Relaxed structures from a DFT study of B on N's site in Si3N4 (P31c)

They can include metastable forms and reference structures, such as a clean host or a free molecule. Learned potentials proposed many of the starting structures, and made any amorphous part.

A periodic cell (BN47Si36, charge -2), relaxed in r2SCAN:
84
Lattice="3.8763 -6.7139 5.6197 -7.7525 0 5.6197 -3.8763 -6.7139 -5.6197" pbc="T T T"
N -3.769 -6.786 -3.978
N -2.664 -8.878 -2.616
N -6.364 -6.751 -2.556
N -2.543 -4.649 -2.585
N -1.706 -11.105 -1.388
N -5.021 -9.343 -1.282
N -8.811 -6.494 -1.289
N -1.014 -6.423 -1.268
N -1.156 -2.619 -1.273
Si -3.558 -8.395 -1.205
N -3.886 -6.69 -1.185
Si -5.522 -6.119 -1.174
Si -2.543 -5.59 -1.162
N -5.668 -4.405 -1.186
Si -1.387 -10.033 -0.016
Si -6.155 -9.614 0.002
Si -7.958 -7.293 -0.012
Si -0.226 -7.319 -0.009
Si -5.262 -3.279 0.015
Si -2.309 -2.853 0.016
N -2.623 -8.759 0.156
N -6.321 -6.76 0.216
N -2.653 -4.568 0.227
B -1.289 -11.065 1.475
N -5.578 -9.035 1.547
N -8.73 -7.075 1.537
N -1.026 -7.049 1.531
N -1.695 -2.252 1.53
Si 0.355 -11.762 1.632
Si -10.264 -7.888 1.629
Si -2.563 -7.869 1.631
Si -5.503 -7.297 1.642
N -3.874 -6.709 1.643
Si -3.558 -5.008 1.639
N -5.024 -4.075 1.553
Si -1.587 -0.403 1.619
N -0.037 -4.478 2.442
N -7.732 -4.479 2.495
N -3.975 -11.206 2.632
Si -4.107 -12.899 2.828
Si -2.352 -10.556 2.832
Si -7.976 -6.168 2.812
Si -0.229 -6.167 2.791
Si -6.176 -3.82 2.81
Si 1.544 -3.842 2.75
Si -9.094 -3.452 2.818
Si -1.365 -3.403 2.779
Si -5.276 -10.148 2.859
N -2.746 -8.836 3.036
N -6.324 -6.69 3.025
N 1.413 -6.684 3.011
N -2.641 -4.581 3.031
N -6.553 -2.133 3.025
N -6.569 -11.303 3.053
N -1.035 -6.406 4.33
N -5.562 -4.409 4.328
N -5.081 -9.281 4.359
Si -2.56 -5.583 4.447
Si -6.426 -12.316 4.466
Si -3.596 -8.403 4.457
N -3.883 -6.693 4.469
Si -5.516 -6.142 4.454
Si 2.237 -6.092 4.451
Si -7.445 -1.691 4.457
N -7.751 -8.978 5.253
N -0.032 -8.973 5.302
N -3.852 -2.264 5.287
Si -6.201 -9.632 5.64
Si -0.232 -7.284 5.603
Si -5.208 -3.285 5.585
N -2.652 -8.813 5.844
N 1.406 -6.801 5.768
N -6.339 -6.744 5.836
N -2.653 -4.588 5.848
N -6.479 -2.138 5.808
N -6.38 -11.332 5.851
N -1.036 -7.02 7.141
N -5.047 -4.106 7.103
N -5.569 -9.032 7.166
Si -2.568 -7.828 7.262
Si -5.52 -7.301 7.263
N -3.888 -6.713 7.269
Si -3.575 -5.012 7.267
N -3.886 -6.707 10.079

A periodic cell (BN47Si36), relaxed in r2SCAN:
84
Lattice="3.8763 -6.7139 5.6197 -7.7525 0 5.6197 -3.8763 -6.7139 -5.6197" pbc="T T T"
N -3.826 -6.814 -3.99
N -2.672 -8.885 -2.61
N -6.314 -6.66 -2.6
N -2.582 -4.623 -2.597
N -1.714 -11.126 -1.376
N -5.041 -9.335 -1.299
N -8.79 -6.474 -1.298
N -1.027 -6.429 -1.277
N -1.162 -2.62 -1.275
Si -3.588 -8.387 -1.217
N -3.892 -6.684 -1.199
Si -5.515 -6.105 -1.153
Si -2.55 -5.596 -1.164
N -5.657 -4.382 -1.168
Si -1.413 -9.966 -0.127
Si -6.169 -9.611 -0.005
Si -7.967 -7.29 -0.011
Si -0.227 -7.287 0.004
Si -5.237 -3.243 0.038
Si -2.311 -2.895 -0.004
N -2.642 -8.754 0.146
N -6.33 -6.757 0.212
N -2.674 -4.579 0.217
B -1.247 -10.961 1.488
N -5.57 -9.033 1.532
N -8.76 -7.052 1.53
N -1.037 -7.051 1.536
N -1.71 -2.314 1.529
Si 0.431 -11.852 1.615
Si -10.269 -7.902 1.623
Si -2.581 -7.85 1.623
Si -5.512 -7.298 1.642
N -3.887 -6.711 1.638
Si -3.568 -5.013 1.645
N -5.017 -4.064 1.557
Si -1.605 -0.583 1.649
N -0.033 -4.497 2.443
N -7.739 -4.488 2.492
N -3.954 -11.2 2.566
Si 1.536 -3.852 2.74
Si -4.102 -12.895 2.816
Si -5.279 -10.141 2.832
Si -7.973 -6.175 2.81
Si -0.235 -6.181 2.802
Si -6.179 -3.823 2.81
Si -1.366 -3.451 2.795
Si -9.081 -3.446 2.809
Si -2.404 -10.532 2.922
N -6.555 -11.3 3.047
N -2.715 -8.826 3.039
N -6.334 -6.707 3.029
N 1.407 -6.715 3.029
N -2.638 -4.606 3.032
N -6.559 -2.139 3.024
N -5.06 -9.304 4.349
N -1.026 -6.398 4.346
N -5.566 -4.414 4.327
Si -6.416 -12.322 4.445
Si 2.251 -6.129 4.43
Si -3.587 -8.392 4.468
N -3.887 -6.697 4.471
Si -5.52 -6.142 4.454
Si -2.562 -5.589 4.458
Si -7.44 -1.704 4.453
N -7.745 -8.98 5.317
N 0.001 -8.934 5.31
N -3.863 -2.257 5.287
Si -6.17 -9.64 5.637
Si -0.215 -7.244 5.624
Si -5.21 -3.292 5.585
N -6.388 -11.343 5.847
N -2.64 -8.801 5.846
N -6.342 -6.742 5.842
N -2.656 -4.582 5.848
N -6.488 -2.147 5.812
N 1.437 -6.682 5.857
N -5.047 -4.11 7.111
N -5.562 -9.034 7.158
N -1.028 -7.018 7.152
Si -2.567 -7.824 7.27
Si -5.514 -7.302 7.262
N -3.887 -6.711 7.277
Si -3.573 -5.012 7.262
N -3.875 -6.713 10.081

A periodic cell (BN47Si36, charge +2), relaxed in r2SCAN:
84
Lattice="3.8763 -6.7139 5.6197 -7.7525 0 5.6197 -3.8763 -6.7139 -5.6197" pbc="T T T"
N -3.85 -6.821 -3.964
N -6.318 -6.658 -2.592
N -2.585 -4.64 -2.622
N -2.59 -8.934 -2.519
N -1.48 -11.3 -1.519
N -5.017 -9.348 -1.253
N -8.798 -6.367 -1.286
N -1.041 -6.423 -1.26
N -5.527 -4.366 -1.302
N -1.168 -2.625 -1.255
Si -5.483 -6.112 -1.17
Si -3.518 -8.49 -1.081
N -3.853 -6.766 -1.123
Si -2.57 -5.607 -1.126
Si -0.695 -10.43 -0.312
Si -6.177 -9.576 0.021
Si -0.233 -7.284 0.008
Si -7.997 -7.202 -0.023
Si -5.222 -3.241 -0.002
Si -2.312 -2.88 0.027
N -6.363 -6.676 0.226
N -2.681 -4.563 0.217
N -2.729 -8.934 0.429
B -1.992 -10.082 0.989
N -5.58 -8.99 1.55
N -1.053 -7.047 1.527
N -9.022 -6.759 1.496
N -5.038 -4.07 1.519
Si -5.527 -7.259 1.644
Si -10.529 -5.531 1.579
N -1.67 -2.31 1.551
Si -10.38 -8.021 1.676
Si -2.61 -7.786 1.74
N -3.913 -6.665 1.683
Si -3.576 -4.98 1.653
Si -1.641 -0.573 1.653
N -7.75 -4.455 2.5
N 0.001 -4.508 2.512
N -3.922 -11.157 2.559
Si 1.589 -3.911 2.748
Si -4.081 -12.841 2.803
Si -5.255 -10.114 2.819
Si -0.243 -6.2 2.816
Si -6.163 -3.808 2.789
Si -9.087 -3.414 2.842
Si -1.342 -3.449 2.828
Si -2.39 -10.403 2.878
Si -7.969 -6.116 2.873
N -6.543 -11.274 2.997
N 1.369 -6.814 3.024
N -6.371 -6.711 3.038
N -2.636 -4.582 3.03
N -6.521 -2.135 3.049
N -2.689 -8.726 3.158
Si -6.472 -12.354 4.312
N -5.559 -4.398 4.308
N -4.999 -9.331 4.364
N -1.043 -6.394 4.355
Si 2.251 -6.274 4.39
Si -3.574 -8.35 4.539
N -3.904 -6.665 4.512
Si -5.528 -6.122 4.461
Si -2.568 -5.564 4.457
Si -7.423 -1.759 4.465
N -7.652 -8.933 5.19
N 0.008 -8.921 5.328
N -3.894 -2.179 5.379
Si -6.097 -9.524 5.621
Si -0.227 -7.236 5.631
Si -5.207 -3.295 5.584
N -6.75 -11.267 5.741
N -6.342 -6.748 5.845
N 1.436 -6.703 5.841
N -2.675 -4.542 5.83
N -2.634 -8.813 5.888
N -6.516 -2.195 5.853
N -5.054 -4.135 7.077
N -5.536 -9.041 7.158
N -1.024 -6.986 7.168
Si -3.578 -5.008 7.226
Si -2.545 -7.821 7.295
Si -5.507 -7.295 7.26
N -3.878 -6.709 7.298
N -3.857 -6.789 10.083

A periodic cell (BN47Si36, charge +4), relaxed in r2SCAN:
84
Lattice="3.8763 -6.7139 5.6197 -7.7525 0 5.6197 -3.8763 -6.7139 -5.6197" pbc="T T T"
N -3.832 -6.863 -3.936
N -6.316 -6.653 -2.602
N -2.87 -4.566 -2.593
N -2.489 -8.969 -2.426
N -1.634 -11.147 -1.366
N -5.114 -9.32 -1.305
N -8.799 -6.382 -1.322
N -1.059 -6.385 -1.272
N -5.28 -4.379 -1.344
N -1.203 -2.595 -1.265
N -3.893 -6.75 -1.159
Si -5.517 -6.188 -1.164
Si -3.672 -8.45 -1.121
Si -2.58 -5.64 -1.052
Si -1.439 -9.583 -0.787
Si -6.228 -9.594 0.006
Si -8.023 -7.209 -0.047
Si -0.198 -7.195 0.023
Si -2.315 -2.873 0.028
Si -5.198 -3.217 0.055
N -2.639 -8.843 0.196
N -6.392 -6.66 0.224
N -2.715 -4.559 0.232
N -5.558 -9.004 1.499
N -1.036 -7.03 1.522
N -9.023 -6.784 1.526
Si -10.514 -5.567 1.497
N -5.092 -4.103 1.526
N -1.711 -2.306 1.547
Si -2.567 -7.825 1.624
Si -5.528 -7.28 1.632
N -3.902 -6.713 1.617
Si -1.639 -0.579 1.641
Si -10.339 -8.047 1.698
Si -3.615 -5.013 1.664
N -3.868 -11.181 2.466
N -0.081 -4.488 2.467
N -7.865 -4.449 2.501
Si -2.357 -10.456 2.728
Si 1.526 -4.033 2.718
Si -4.097 -12.878 2.774
Si -5.239 -10.122 2.782
Si -0.261 -6.179 2.819
Si -6.235 -3.813 2.798
Si -1.428 -3.458 2.802
Si -9.13 -3.322 2.814
Si -7.974 -6.117 2.86
N -6.517 -11.283 2.971
N -2.688 -8.811 3.02
N -6.379 -6.694 3.012
N 1.414 -6.639 3.019
N -2.689 -4.599 3.03
N -6.592 -2.138 3.027
B -0.457 -10.886 3.102
Si -6.46 -12.297 4.344
N -5.044 -9.339 4.329
N -1.049 -6.401 4.345
N -5.59 -4.404 4.295
N -3.898 -6.714 4.446
Si -5.513 -6.129 4.437
Si -2.585 -5.593 4.444
Si -3.587 -8.406 4.457
Si 2.264 -6.143 4.463
Si -7.453 -1.71 4.467
N -7.734 -8.871 5.191
N 0.009 -8.924 5.284
N -3.936 -2.188 5.406
Si -6.203 -9.597 5.589
Si -0.22 -7.226 5.614
Si -5.246 -3.318 5.59
N -6.531 -11.302 5.778
N -2.651 -8.852 5.831
N -6.334 -6.68 5.838
N -2.703 -4.558 5.806
N 1.432 -6.692 5.854
N -6.552 -2.208 5.867
N -5.657 -8.998 7.139
N -1.031 -7.031 7.144
N -5.067 -4.162 7.094
Si -3.569 -5.027 7.219
Si -2.572 -7.838 7.258
Si -5.52 -7.253 7.252
N -3.881 -6.721 7.262
N -3.866 -6.724 10.091

A periodic cell (BN47Si36, charge -1, atomic moments summing to 0.4 μB), relaxed in r2SCAN:
84
Lattice="3.8763 -6.7139 5.6197 -7.7525 0 5.6197 -3.8763 -6.7139 -5.6197" pbc="T T T"
N -3.815 -6.788 -3.988
N -2.674 -8.873 -2.614
N -6.33 -6.695 -2.586
N -2.543 -4.644 -2.59
N -1.709 -11.105 -1.364
N -5.031 -9.332 -1.289
N -8.794 -6.477 -1.294
N -1.014 -6.416 -1.268
N -1.157 -2.615 -1.273
Si -3.576 -8.378 -1.211
N -3.889 -6.676 -1.194
Si -5.518 -6.102 -1.165
Si -2.54 -5.591 -1.159
N -5.676 -4.384 -1.167
Si -1.382 -9.966 -0.074
Si -6.16 -9.604 0.003
Si -7.96 -7.283 -0.008
Si -0.217 -7.295 -0.004
Si -5.25 -3.253 0.033
Si -2.309 -2.879 0.002
N -2.627 -8.737 0.145
N -6.321 -6.756 0.214
N -2.662 -4.571 0.224
B -1.208 -10.9 1.514
N -5.57 -9.026 1.543
N -8.748 -7.051 1.534
N -1.022 -7.049 1.537
N -1.702 -2.296 1.533
Si 0.395 -11.793 1.628
Si -10.272 -7.881 1.626
Si -2.565 -7.855 1.631
Si -5.503 -7.29 1.646
N -3.875 -6.705 1.643
Si -3.56 -5.008 1.646
N -5.012 -4.06 1.56
Si -1.599 -0.545 1.643
N -0.027 -4.487 2.449
N -7.727 -4.473 2.49
N -3.954 -11.194 2.593
Si -4.097 -12.886 2.82
Si -5.269 -10.137 2.848
Si -7.975 -6.159 2.813
Si -0.226 -6.173 2.802
Si -6.171 -3.813 2.813
Si 1.545 -3.839 2.754
Si -9.082 -3.443 2.811
Si -1.358 -3.434 2.796
Si -2.373 -10.523 2.884
N -2.74 -8.816 3.047
N -6.327 -6.686 3.029
N 1.416 -6.695 3.033
N -2.633 -4.594 3.035
N -6.552 -2.128 3.028
N -6.553 -11.295 3.052
N -1.025 -6.398 4.344
N -5.563 -4.402 4.333
N -5.065 -9.29 4.36
Si -6.414 -12.312 4.457
Si -3.594 -8.387 4.472
N -3.884 -6.684 4.479
Si -5.517 -6.132 4.459
Si 2.248 -6.104 4.451
Si -2.557 -5.582 4.459
Si -7.441 -1.689 4.456
N -7.734 -8.957 5.239
N -0.011 -8.949 5.308
N -3.856 -2.253 5.291
Si -6.189 -9.63 5.637
Si -0.216 -7.258 5.619
Si -5.208 -3.28 5.592
N -6.336 -6.729 5.848
N 1.429 -6.733 5.831
N -6.484 -2.133 5.813
N -6.376 -11.334 5.851
N -2.643 -8.796 5.851
N -2.652 -4.576 5.851
N -1.027 -7.012 7.15
N -5.042 -4.099 7.116
N -5.571 -9.026 7.163
Si -2.563 -7.816 7.272
Si -5.514 -7.294 7.269
N -3.884 -6.704 7.28
Si -3.57 -5.004 7.269
N -3.876 -6.702 10.083

A periodic cell (BN47Si36, charge +1, atomic moments summing to 0.7 μB), relaxed in r2SCAN:
84
Lattice="3.8763 -6.7139 5.6197 -7.7525 0 5.6197 -3.8763 -6.7139 -5.6197" pbc="T T T"
N -3.832 -6.805 -3.993
N -2.658 -8.882 -2.595
N -6.309 -6.637 -2.62
N -2.593 -4.623 -2.614
N -1.7 -11.133 -1.351
N -5.044 -9.337 -1.297
N -8.787 -6.466 -1.305
N -1.028 -6.431 -1.283
N -1.164 -2.619 -1.277
Si -3.594 -8.402 -1.21
N -3.887 -6.698 -1.196
Si -5.514 -6.114 -1.16
Si -2.554 -5.6 -1.167
N -5.638 -4.382 -1.193
Si -1.388 -9.933 -0.177
Si -6.18 -9.61 -0.009
Si -7.972 -7.285 -0.015
Si -0.22 -7.252 0.014
Si -5.234 -3.239 0.033
Si -2.312 -2.892 -0.008
N -2.638 -8.787 0.17
N -6.335 -6.746 0.204
N -2.681 -4.578 0.205
N -5.576 -9.026 1.522
N -8.771 -7.046 1.526
N -1.036 -7.045 1.537
N -5.027 -4.068 1.547
N -1.711 -2.318 1.528
Si 0.493 -11.873 1.575
B -1.218 -10.935 1.557
Si -10.272 -7.906 1.628
Si -2.582 -7.832 1.635
Si -5.517 -7.294 1.633
N -3.892 -6.707 1.627
Si -3.574 -5.009 1.639
Si -1.612 -0.592 1.638
N -7.748 -4.488 2.494
N -0.026 -4.492 2.46
N -3.973 -11.196 2.555
Si 1.543 -3.852 2.746
Si -4.109 -12.894 2.806
Si -5.299 -10.132 2.82
Si -7.966 -6.178 2.801
Si -0.235 -6.176 2.809
Si -6.182 -3.822 2.808
Si -1.371 -3.452 2.796
Si -9.078 -3.435 2.809
Si -2.46 -10.51 2.944
N -6.566 -11.294 3.039
N -2.717 -8.811 3.041
N -6.332 -6.708 3.025
N 1.408 -6.711 3.024
N -2.642 -4.607 3.022
N -6.559 -2.138 3.022
N -5.063 -9.293 4.334
N -1.028 -6.394 4.345
N -5.571 -4.408 4.326
Si -6.415 -12.327 4.418
Si -5.518 -6.132 4.446
Si 2.253 -6.147 4.427
Si -3.59 -8.378 4.471
N -3.889 -6.69 4.466
Si -2.565 -5.584 4.452
Si -7.438 -1.708 4.452
N -7.733 -8.969 5.341
N 0.001 -8.933 5.302
N -3.873 -2.253 5.29
Si -6.14 -9.633 5.633
Si -0.218 -7.243 5.619
Si -5.219 -3.291 5.588
N -6.388 -11.333 5.816
N -2.644 -8.806 5.841
N -6.335 -6.734 5.838
N -2.66 -4.58 5.841
N -6.498 -2.147 5.82
N 1.436 -6.681 5.853
N -1.028 -7.02 7.146
N -5.048 -4.108 7.117
N -5.562 -9.03 7.156
Si -2.566 -7.828 7.267
Si -5.508 -7.294 7.26
N -3.882 -6.711 7.272
Si -3.576 -5.013 7.251
N -3.872 -6.716 10.079

A periodic cell (BN47Si36, charge +3, atomic moments summing to 0.5 μB), relaxed in r2SCAN:
84
Lattice="3.8763 -6.7139 5.6197 -7.7525 0 5.6197 -3.8763 -6.7139 -5.6197" pbc="T T T"
N -3.869 -6.792 -3.975
Si -2.817 -5.484 -4.044
N -6.33 -6.645 -2.587
N -2.58 -4.619 -2.62
N -2.611 -8.868 -2.519
N -5.076 -9.284 -1.264
N -1.044 -6.455 -1.259
N -8.789 -6.367 -1.276
N -5.533 -4.379 -1.282
N -3.882 -6.699 -1.159
Si -5.508 -6.109 -1.153
N -1.159 -2.605 -1.24
N -1.491 -11.095 -1.093
Si -3.59 -8.392 -1.138
Si -2.561 -5.595 -1.134
Si -6.204 -9.568 0.028
Si -0.254 -7.339 0.007
Si -8.005 -7.205 0.001
Si -5.204 -3.256 0.016
Si -2.295 -2.889 0.037
N -6.366 -6.69 0.237
N -2.655 -4.572 0.224
N -2.754 -8.856 0.282
Si -2.58 -10.585 0.502
N -1.01 -7.06 1.543
N -9.036 -6.728 1.488
N -5.023 -4.09 1.54
N -5.575 -9.002 1.552
Si -5.51 -7.269 1.645
N -1.669 -2.309 1.561
Si -10.388 -7.983 1.663
Si -2.572 -7.831 1.672
N -3.882 -6.698 1.663
Si -3.556 -5.005 1.653
Si -1.643 -0.581 1.678
N -7.734 -4.455 2.532
N -3.95 -11.168 2.56
N 0.03 -4.471 2.636
Si -4.098 -12.87 2.808
Si -5.273 -10.102 2.837
Si -0.229 -6.176 2.839
Si -6.141 -3.821 2.828
Si -2.351 -10.519 2.859
Si -7.969 -6.117 2.876
Si 1.603 -3.833 2.874
Si -9.066 -3.412 2.869
Si -1.358 -3.432 2.851
N -6.564 -11.262 3.024
N -6.366 -6.722 3.035
N -2.616 -4.601 3.029
N -2.649 -8.827 3.06
N 1.448 -6.654 3.052
N -6.515 -2.138 3.052
Si -6.443 -12.343 4.329
N -4.997 -9.318 4.367
N -1.042 -6.421 4.36
N -5.556 -4.424 4.367
Si -3.521 -8.388 4.479
N -3.879 -6.706 4.472
Si -5.513 -6.163 4.461
Si 2.293 -6.228 4.478
Si -2.565 -5.582 4.456
Si -7.414 -1.747 4.467
B -8.057 -10.403 5.125
N -7.707 -9.052 5.287
N 0.026 -8.937 5.334
N -3.926 -2.188 5.436
Si -0.236 -7.262 5.634
N -6.78 -11.218 5.712
Si -6.062 -9.47 5.67
Si -5.229 -3.316 5.657
N -6.335 -6.844 5.826
N -2.693 -4.546 5.828
N -2.614 -8.825 5.861
N 1.423 -6.69 5.872
N -6.528 -2.192 5.866
N -5.527 -9.015 7.216
N -1.028 -7.002 7.168
Si -3.564 -5.016 7.237
N -5.048 -4.127 7.204
Si -2.547 -7.842 7.28
Si -5.487 -7.271 7.285
N -3.86 -6.711 7.285
N -3.84 -6.755 10.086

A periodic cell (BN47Si36, charge -2), relaxed in r2SCAN:
84
Lattice="3.8763 -6.7139 5.6197 -7.7525 0 5.6197 -3.8763 -6.7139 -5.6197" pbc="T T T"
N -3.854 -6.729 -4.013
N -2.703 -8.846 -2.672
N -6.331 -6.678 -2.617
N -2.61 -4.577 -2.595
N -1.59 -11.173 -1.336
N -5.092 -9.271 -1.324
N -3.916 -6.638 -1.254
N -8.751 -6.396 -1.296
N -1.037 -6.376 -1.302
N -5.605 -4.364 -1.275
N -1.148 -2.621 -1.279
Si -3.569 -8.365 -1.204
Si -5.518 -6.092 -1.194
Si -2.565 -5.587 -1.18
Si -1.301 -10.052 -0.01
Si -6.17 -9.582 -0.017
Si -0.581 -7.496 0.003
Si -7.957 -7.256 -0.013
Si -5.237 -3.251 -0.003
Si -2.306 -2.886 -0.009
B -2.479 -8.691 0.177
N -6.321 -6.719 0.202
N -2.679 -4.566 0.212
N -5.586 -9.011 1.534
N -8.769 -7.014 1.511
N -5.027 -4.058 1.533
N -1.685 -2.31 1.515
Si 0.358 -11.75 1.645
N -1.109 -10.882 1.551
Si -10.297 -7.844 1.606
Si -5.497 -7.27 1.639
N -1.022 -6.942 1.63
Si -1.613 -0.57 1.63
Si -2.55 -7.781 1.719
N -3.904 -6.651 1.723
Si -3.566 -4.989 1.651
N -3.854 -11.158 2.463
N -7.737 -4.476 2.482
N 0.02 -4.452 2.55
Si -4.08 -12.842 2.789
Si -2.277 -10.478 2.771
Si -5.209 -10.139 2.797
Si -7.976 -6.167 2.819
Si -0.188 -6.135 2.842
Si -6.172 -3.829 2.81
Si 1.593 -3.801 2.825
Si -9.081 -3.44 2.806
Si -1.343 -3.422 2.813
N -6.477 -11.32 3.016
N -6.343 -6.696 3.018
N 1.431 -6.727 3.033
N -2.629 -4.576 3.031
N -6.53 -2.137 3.029
N -2.61 -8.809 3.121
N -4.979 -9.364 4.343
N -5.571 -4.415 4.344
Si -6.412 -12.308 4.448
N -1.019 -6.367 4.375
Si 2.28 -6.16 4.421
Si -7.424 -1.711 4.444
Si -3.547 -8.404 4.485
N -3.892 -6.707 4.487
Si -5.568 -6.177 4.49
Si -2.573 -5.579 4.452
N -7.651 -9.062 5.268
N -0.001 -8.934 5.305
N -3.876 -2.231 5.298
Si -6.111 -9.631 5.626
Si -0.214 -7.244 5.623
Si -5.215 -3.281 5.607
N -6.407 -6.8 5.825
N 1.441 -6.736 5.821
N -2.672 -4.559 5.835
N -6.486 -2.12 5.806
N -6.461 -11.335 5.856
N -2.632 -8.812 5.876
N -5.027 -4.078 7.147
N -5.512 -9.036 7.152
Si -5.551 -7.291 7.215
N -1.025 -7.002 7.156
Si -2.564 -7.817 7.278
N -3.89 -6.702 7.273
Si -3.564 -5.004 7.262
N -3.842 -6.731 10.067

A periodic cell (BN47Si36), relaxed in r2SCAN:
84
Lattice="3.8763 -6.7139 5.6197 -7.7525 0 5.6197 -3.8763 -6.7139 -5.6197" pbc="T T T"
N -3.859 -6.746 -3.995
N -2.661 -8.85 -2.633
N -6.325 -6.684 -2.605
N -2.596 -4.612 -2.594
N -1.589 -11.184 -1.328
N -5.112 -9.295 -1.343
Si -3.643 -8.375 -1.28
N -8.76 -6.386 -1.284
N -1.039 -6.429 -1.261
N -1.157 -2.619 -1.287
N -3.898 -6.661 -1.225
Si -5.519 -6.107 -1.177
Si -2.56 -5.585 -1.162
N -5.589 -4.383 -1.248
Si -1.31 -10.13 0.025
Si -6.183 -9.592 -0.021
Si -7.965 -7.251 -0.005
Si -0.224 -7.265 0.026
Si -5.236 -3.255 0.012
Si -2.311 -2.885 -0.017
N -6.322 -6.726 0.214
N -2.672 -4.57 0.217
B -2.742 -8.922 0.271
N -5.498 -9.019 1.498
N -8.779 -7.012 1.523
N -1.027 -6.976 1.55
N -5.029 -4.065 1.539
N -1.688 -2.317 1.51
N -1.121 -10.893 1.587
Si -10.297 -7.854 1.609
Si -5.496 -7.273 1.639
Si -1.623 -0.58 1.632
Si 0.35 -11.771 1.659
N -3.896 -6.655 1.719
Si -3.569 -4.983 1.651
Si -2.561 -7.774 1.763
N -3.851 -11.16 2.481
N -7.738 -4.488 2.511
N 0.019 -4.468 2.526
Si -4.081 -12.856 2.799
Si -2.274 -10.516 2.829
Si -5.213 -10.144 2.805
Si -7.98 -6.176 2.82
Si -0.202 -6.152 2.825
Si -6.172 -3.824 2.812
Si 1.6 -3.825 2.821
Si -9.086 -3.446 2.805
Si -1.357 -3.447 2.781
N -6.487 -11.31 3.016
N -6.342 -6.719 3.033
N 1.421 -6.731 3.023
N -2.624 -4.6 3.026
N -6.533 -2.14 3.034
N -2.635 -8.832 3.119
N -5.05 -9.329 4.346
N -1.022 -6.394 4.349
N -5.552 -4.41 4.337
Si -6.428 -12.307 4.442
Si 2.273 -6.181 4.425
Si -5.507 -6.144 4.448
Si -7.428 -1.719 4.45
Si -3.573 -8.417 4.504
N -3.876 -6.714 4.484
Si -2.559 -5.587 4.453
N -7.785 -8.96 5.346
N -0.007 -8.942 5.302
N -3.879 -2.228 5.321
Si -6.195 -9.611 5.626
Si -0.215 -7.255 5.619
Si -5.217 -3.283 5.615
N -6.549 -11.302 5.833
N -6.328 -6.749 5.836
N 1.435 -6.739 5.823
N -2.662 -4.566 5.833
N -6.497 -2.136 5.821
N -2.643 -8.827 5.878
N -5.547 -9.039 7.144
N -5.026 -4.095 7.146
N -1.02 -7.004 7.153
Si -2.549 -7.827 7.282
Si -5.499 -7.304 7.257
N -3.871 -6.71 7.277
Si -3.556 -5.008 7.259
N -3.849 -6.74 10.068

A periodic cell (BN47Si36, charge +2), relaxed in r2SCAN:
84
Lattice="3.8763 -6.7139 5.6197 -7.7525 0 5.6197 -3.8763 -6.7139 -5.6197" pbc="T T T"
N -3.882 -6.737 -3.979
N -6.327 -6.703 -2.599
N -2.58 -4.61 -2.612
N -2.651 -8.851 -2.545
N -1.66 -11.165 -1.293
Si -3.729 -8.416 -1.256
N -1.021 -6.397 -1.272
N -8.775 -6.336 -1.265
N -1.164 -2.604 -1.311
N -3.885 -6.683 -1.224
Si -5.511 -6.124 -1.182
Si -2.552 -5.594 -1.175
N -5.556 -4.408 -1.247
Si -0.801 -10.378 -0.069
Si -6.21 -9.61 -0.134
Si -2.325 -2.882 -0.054
Si -7.991 -7.228 0.017
Si -0.234 -7.231 0.004
Si -5.235 -3.267 0.021
N -6.331 -6.728 0.212
N -2.671 -4.572 0.189
B -3.68 -8.785 0.664
N -5.139 -9.023 1.304
N -8.811 -6.975 1.533
N -1.023 -7.046 1.54
N -5.025 -4.097 1.542
N -1.685 -2.328 1.46
N -1.127 -10.804 1.57
Si -5.479 -7.21 1.616
Si -3.555 -4.993 1.612
Si -1.644 -0.604 1.628
Si 0.311 -11.774 1.719
Si -10.311 -7.849 1.663
N -3.85 -6.703 1.672
Si -2.51 -7.844 1.869
N -3.804 -11.17 2.485
N -7.721 -4.477 2.494
N 0.011 -4.486 2.491
Si -1.382 -3.48 2.699
Si -4.07 -12.862 2.802
Si -5.138 -10.166 2.792
Si -7.973 -6.157 2.812
Si -0.212 -6.168 2.818
Si -6.157 -3.812 2.82
Si 1.573 -3.824 2.821
Si -9.068 -3.438 2.792
Si -2.248 -10.512 2.862
N -6.479 -11.253 2.973
N -6.333 -6.752 3.018
N 1.416 -6.728 3.017
N -2.625 -4.643 2.989
N -6.508 -2.129 3.069
N -2.521 -8.841 3.24
N -1.319 -2.588 4.155
N -5.022 -9.318 4.311
N -1.022 -6.396 4.346
N -5.556 -4.413 4.349
Si -6.456 -12.297 4.383
Si 2.237 -6.203 4.431
Si -5.497 -6.147 4.447
Si -2.554 -5.594 4.434
Si -3.535 -8.411 4.547
N -3.869 -6.72 4.472
Si -7.433 -1.716 4.47
N -7.783 -8.904 5.267
N -0.024 -8.943 5.301
N -3.894 -2.214 5.392
Si -6.164 -9.496 5.59
Si -0.229 -7.259 5.625
Si -5.249 -3.285 5.641
N -6.811 -11.195 5.737
N -6.324 -6.768 5.826
N 1.419 -6.74 5.831
N -2.67 -4.556 5.805
N -2.654 -8.854 5.931
N -6.522 -2.129 5.866
N -5.539 -9.032 7.125
N -1.026 -6.992 7.162
Si -3.562 -5.001 7.229
N -5.039 -4.101 7.164
Si -2.543 -7.827 7.309
Si -5.49 -7.29 7.26
N -3.862 -6.701 7.277
N -3.866 -6.722 10.059
